Relaxed structures: ZrNbSiN

In ZrNbSiN, every Nb atom was replaced by V, Mo or Ta. Each began in the structure of ZrNbSiN, and the atoms and the lattice relaxed within its symmetry.

ZrMoSiN (R3m), held on the lattice of ZrNbSiN, relaxed in LDA:
{"group": "R3m", "cell": {"a": 3.242, "c": 18.691}, "sites": [["Mo", "3a", 0, 0, 0.2271], ["N", "3a", 0, 0, 0.5051], ["Si", "3a", 0, 0, 0.9924], ["Zr", "3a", 0, 0, 0.7754]]}
